Relaxed structures: Ca4Ni

In Ca4Ni, every Ni atom was replaced by Cu or Au. Each began in the structure of Ca4Ni, and the atoms and the lattice relaxed within its symmetry.

Ca4Ni (Pm-3m), relaxed in PBEsol (our DFT code):
{"group": "Pm-3m", "cell": {"a": 5.494}, "sites": [["Ca", "1a", 0, 0, 0], ["Ca", "3c", 0, 0.5, 0.5], ["Ni", "1b", 0.5, 0.5, 0.5]]}

Ca4Ni (Pm-3m), relaxed in LDA (Quantum ESPRESSO):
{"group": "Pm-3m", "cell": {"a": 5.386}, "sites": [["Ca", "1a", 0, 0, 0], ["Ca", "3c", 0, 0.5, 0.5], ["Ni", "1b", 0.5, 0.5, 0.5]]}

Ca4Ni (Pm-3m), relaxed in MS2 (GPAW):
{"group": "Pm-3m", "cell": {"a": 5.583}, "sites": [["Ca", "1a", 0, 0, 0], ["Ca", "3c", 0, 0.5, 0.5], ["Ni", "1b", 0.5, 0.5, 0.5]]}

Ca4Ni (Pm-3m), relaxed in r2SCAN-L (VASP):
{"group": "Pm-3m", "cell": {"a": 5.546}, "sites": [["Ca", "1a", 0, 0, 0], ["Ca", "3c", 0, 0.5, 0.5], ["Ni", "1b", 0.5, 0.5, 0.5]]}

Ca4Ni (Pm-3m), relaxed in HSE06 (our DFT code):
{"group": "Pm-3m", "cell": {"a": 5.614}, "sites": [["Ca", "1a", 0, 0, 0], ["Ca", "3c", 0, 0.5, 0.5], ["Ni", "1b", 0.5, 0.5, 0.5]]}

Ca4Cu (Pm-3m), relaxed in LDA (Quantum ESPRESSO):
{"group": "Pm-3m", "cell": {"a": 5.503}, "sites": [["Ca", "1a", 0, 0, 0], ["Ca", "3c", 0, 0.5, 0.5], ["Cu", "1b", 0.5, 0.5, 0.5]]}

Ca4Cu (Pm-3m), relaxed in MS2 (GPAW):
{"group": "Pm-3m", "cell": {"a": 5.702}, "sites": [["Ca", "1a", 0, 0, 0], ["Ca", "3c", 0, 0.5, 0.5], ["Cu", "1b", 0.5, 0.5, 0.5]]}

Ca4Cu (Pm-3m), relaxed in r2SCAN-L (VASP):
{"group": "Pm-3m", "cell": {"a": 5.662}, "sites": [["Ca", "1a", 0, 0, 0], ["Ca", "3c", 0, 0.5, 0.5], ["Cu", "1b", 0.5, 0.5, 0.5]]}

Ca4Cu (Pm-3m), relaxed in HSE06 (our DFT code):
{"group": "Pm-3m", "cell": {"a": 5.766}, "sites": [["Ca", "1a", 0, 0, 0], ["Ca", "3c", 0, 0.5, 0.5], ["Cu", "1b", 0.5, 0.5, 0.5]]}

Ca4Au (Pm-3m), relaxed in r2SCAN (our DFT code):
{"group": "Pm-3m", "cell": {"a": 5.79}, "sites": [["Au", "1b", 0.5, 0.5, 0.5], ["Ca", "1a", 0, 0, 0], ["Ca", "3c", 0, 0.5, 0.5]]}

Ca4Au (Pm-3m), relaxed in PBEsol (our DFT code):
{"group": "Pm-3m", "cell": {"a": 5.718}, "sites": [["Au", "1b", 0.5, 0.5, 0.5], ["Ca", "1a", 0, 0, 0], ["Ca", "3c", 0, 0.5, 0.5]]}

Ca4Au (Pm-3m), relaxed in LDA (Quantum ESPRESSO):
{"group": "Pm-3m", "cell": {"a": 5.62}, "sites": [["Au", "1b", 0.5, 0.5, 0.5], ["Ca", "1a", 0, 0, 0], ["Ca", "3c", 0, 0.5, 0.5]]}

Ca4Au (Pm-3m), relaxed in MS2 (GPAW):
{"group": "Pm-3m", "cell": {"a": 5.801}, "sites": [["Au", "1b", 0.5, 0.5, 0.5], ["Ca", "1a", 0, 0, 0], ["Ca", "3c", 0, 0.5, 0.5]]}

Ca4Au (Pm-3m), relaxed in r2SCAN-L (VASP):
{"group": "Pm-3m", "cell": {"a": 5.767}, "sites": [["Au", "1b", 0.5, 0.5, 0.5], ["Ca", "1a", 0, 0, 0], ["Ca", "3c", 0, 0.5, 0.5]]}

Ca4Au (Pm-3m), relaxed in HSE06 (our DFT code):
{"group": "Pm-3m", "cell": {"a": 5.843}, "sites": [["Au", "1b", 0.5, 0.5, 0.5], ["Ca", "1a", 0, 0, 0], ["Ca", "3c", 0, 0.5, 0.5]]}

Ca4Au (Pm-3m), held on the lattice of Ca4Ni, relaxed in r2SCAN (our DFT code):
{"group": "Pm-3m", "cell": {"a": 5.579}, "sites": [["Au", "1b", 0.5, 0.5, 0.5], ["Ca", "1a", 0, 0, 0], ["Ca", "3c", 0, 0.5, 0.5]]}

Ca4Au (Pm-3m), held on the lattice of Ca4Ni, relaxed in PBEsol (our DFT code):
{"group": "Pm-3m", "cell": {"a": 5.494}, "sites": [["Au", "1b", 0.5, 0.5, 0.5], ["Ca", "1a", 0, 0, 0], ["Ca", "3c", 0, 0.5, 0.5]]}

Ca4Au (Pm-3m), held on the lattice of Ca4Ni, relaxed in LDA (Quantum ESPRESSO):
{"group": "Pm-3m", "cell": {"a": 5.386}, "sites": [["Au", "1b", 0.5, 0.5, 0.5], ["Ca", "1a", 0, 0, 0], ["Ca", "3c", 0, 0.5, 0.5]]}

Ca4Au (Pm-3m), held on the lattice of Ca4Ni, relaxed in MS2 (GPAW):
{"group": "Pm-3m", "cell": {"a": 5.583}, "sites": [["Au", "1b", 0.5, 0.5, 0.5], ["Ca", "1a", 0, 0, 0], ["Ca", "3c", 0, 0.5, 0.5]]}

Ca4Au (Pm-3m), held on the lattice of Ca4Ni, relaxed in r2SCAN-L (VASP):
{"group": "Pm-3m", "cell": {"a": 5.545}, "sites": [["Au", "1b", 0.5, 0.5, 0.5], ["Ca", "1a", 0, 0, 0], ["Ca", "3c", 0, 0.5, 0.5]]}

Ca4Au (Pm-3m), held on the lattice of Ca4Ni, relaxed in HSE06 (our DFT code):
{"group": "Pm-3m", "cell": {"a": 5.614}, "sites": [["Au", "1b", 0.5, 0.5, 0.5], ["Ca", "1a", 0, 0, 0], ["Ca", "3c", 0, 0.5, 0.5]]}
